Relaxed structures: SrAgCuGe2

One point defect at a time was put into SrAgCuGe2: Sr vacancy; Ag interstitial. The perfect cell has 25 atoms. Its lattice was held, and the atoms relaxed.

SrAgCuGe2 (I-4m2), relaxed in PBEsol:
{"group": "I-4m2", "cell": {"a": 4.335, "c": 10.366}, "sites": [["Ag", "2c", 0, 0.5, 0.25], ["Cu", "2d", 0, 0.5, 0.75], ["Ge", "4e", 0, 0, 0.3795], ["Sr", "2a", 0, 0, 0]]}

A neutral Sr vacancy in SrAgCuGe2 (I-4m2), 25-atom cell, relaxed in r2SCAN:
{"group": "I-4", "cell": {"a": 9.786, "c": 10.458}, "sites": [["Ag", "2d", 0, 0.5, 0.75], ["Ag", "8g", 0.0985, 0.1959, 0.2471], ["Cu", "2c", 0, 0.5, 0.25], ["Cu", "8g", 0.0989, 0.1998, 0.7498], ["Ge", "4e", 0, 0, 0.3811], ["Ge", "8g", 0.0979, 0.7008, 0.8819], ["Ge", "8g", 0.1011, 0.7004, 0.1216], ["Sr", "8g", 0.1026, 0.6997, 0.4991]]}

A neutral Sr vacancy in SrAgCuGe2 (I-4m2), 25-atom cell, relaxed in PBEsol:
{"group": "I-4", "cell": {"a": 9.694, "c": 10.366}, "sites": [["Ag", "2d", 0, 0.5, 0.75], ["Ag", "8g", 0.0989, 0.1968, 0.2479], ["Cu", "2c", 0, 0.5, 0.25], ["Cu", "8g", 0.0993, 0.2005, 0.7489], ["Ge", "4e", 0, 0, 0.38], ["Ge", "8g", 0.0977, 0.7014, 0.8807], ["Ge", "8g", 0.1009, 0.7012, 0.1225], ["Sr", "8g", 0.1021, 0.6997, 0.4992]]}

A neutral Ag interstitial in SrAgCuGe2 (I-4m2), 25-atom cell, relaxed in r2SCAN:
26
Lattice="2.1882 -6.5647 -5.2292 -2.1882 6.5647 -5.2292 6.5647 2.1882 -5.2292" pbc="T T T"
Sr 6.419 2.162 -15.544
Cu 4.21 2.12 -13.051
Ag 6.319 0.001 -13.046
Ge 6.398 2.2 -11.745
Sr 4.221 -0.053 -10.503
Sr 4.246 4.369 -10.545
Ge 6.391 2.308 -9.318
Ge 6.4 -2.32 -9.232
Ge 2.015 2.269 -9.153
Ge 1.935 6.478 -9.155
Ge 2.046 -2.178 -9.021
Cu 0.792 4.48 -8.169
Cu 2.971 4.256 -7.997
Ag 6.41 0.035 -7.9
Ag 4.295 -2.176 -7.825
Cu 2.029 0.101 -7.82
Ag 4.304 2.058 -7.842
Ag -0.226 2.181 -7.816
Ge 4.286 -4.329 -6.406
Ge 4.114 -0.023 -6.401
Ge 4.575 4.296 -6.391
Ge -0.319 4.41 -6.181
Sr 1.975 -2.152 -5.5
Sr 2.027 2.239 -5.293
Cu 0.01 2.146 -2.615
Ag 1.874 0.132 -2.542

A neutral Ag interstitial in SrAgCuGe2 (I-4m2), 25-atom cell, relaxed in PBEsol:
26
Lattice="2.1677 -6.5032 -5.1828 -2.1677 6.5032 -5.1828 6.5032 2.1677 -5.1828" pbc="T T T"
Sr 6.365 2.138 -15.419
Ag 6.243 0 -12.94
Cu 4.183 2.111 -12.935
Ge 6.342 2.164 -11.635
Sr 4.189 -0.051 -10.397
Sr 4.206 4.335 -10.398
Ge 6.354 -2.294 -9.168
Ge 6.336 2.282 -9.207
Ge 1.972 2.257 -9.055
Ge 1.9 6.418 -9.068
Ge 2.031 -2.143 -8.908
Cu 0.684 4.41 -8.184
Cu 2.854 4.237 -7.86
Ag 4.286 -2.164 -7.762
Ag 6.382 0.025 -7.836
Cu 2.013 0.12 -7.756
Ag 4.241 2.049 -7.781
Ag -0.246 2.132 -7.722
Ge 4.101 -0.024 -6.364
Ge 4.563 4.252 -6.376
Ge 4.268 -4.28 -6.345
Ge -0.286 4.357 -6.119
Sr 1.958 -2.126 -5.515
Sr 2.018 2.208 -5.239
Cu 0.05 2.137 -2.606
Ag 1.87 0.131 -2.493
